Relaxed structures: Pt5SbSi

The amount of Ir in Pt5SbSi was varied, by putting it in place of one Pt atom (11-fold site) in cells of 28, 14 and 7 atoms. In each cell the atoms and the lattice relaxed.

Ir substituting for Pt (11-fold site) in Pt5SbSi (P4/mmm), 5% Ir, relaxed in LDA (VASP):
28
Lattice="0 7.8228 0 -7.9103 0 0 3.9551 3.9114 7.1019" pbc="T T T"
Pt 0 4.072 0.003
Pt 0 7.662 0.003
Sb -6.028 1.956 0.065
Sb -1.882 1.956 0.065
Ir 0 1.956 2.009
Pt -5.92 3.925 2.124
Pt -1.99 3.925 2.124
Pt -3.955 5.867 2.054
Pt -5.92 7.809 2.124
Pt -1.99 7.809 2.124
Pt -3.955 1.956 2.171
Pt 0 5.867 2.155
Si 0 3.86 3.52
Si 0 7.874 3.52
Si -3.955 3.946 3.565
Si -3.955 7.789 3.565
Pt 0 5.867 4.903
Pt -3.955 9.779 4.945
Pt -1.972 3.922 4.995
Pt 1.972 3.922 4.995
Pt -1.972 7.813 4.995
Pt 1.972 7.813 4.995
Pt 0 9.779 5.009
Pt -3.955 5.867 5.067
Pt 0 4.082 7.083
Pt 0 7.652 7.083
Sb -1.895 9.779 7.083
Sb 1.895 9.779 7.083

Ir substituting for Pt (11-fold site) in Pt5SbSi (P4/mmm), 10% Ir, relaxed in LDA (VASP):
14
Lattice="3.9573 3.924 0 3.9573 -3.924 0 0 -3.924 -7.0552" pbc="T T T"
Sb 2.114 -5.886 -7.023
Sb 5.8 -5.886 -7.023
Ir 3.957 -5.886 -5.087
Pt 1.979 -3.924 -4.946
Pt 5.936 -3.924 -4.946
Pt 3.957 -1.962 -4.87
Si 3.957 -3.956 -3.55
Si 3.957 0.032 -3.55
Pt 3.957 1.962 -2.189
Pt 1.979 0 -2.074
Pt 5.936 0 -2.074
Pt 3.957 -1.962 -2.045
Pt 3.957 0.219 -0.005
Pt 3.957 3.705 -0.005

Ir substituting for Pt (11-fold site) in Pt5SbSi (P4/mmm), 20% Ir, relaxed in LDA (VASP):
7
Lattice="3.9512 0 0 0 3.9317 0 0 0 7.0059" pbc="T T T"
Sb 1.976 1.966 0.11
Ir 0 1.966 2.024
Pt 1.976 0 2.106
Si 0 0 3.472
Pt 1.976 0 4.942
Pt 0 1.966 4.9
Pt 0 0 6.966
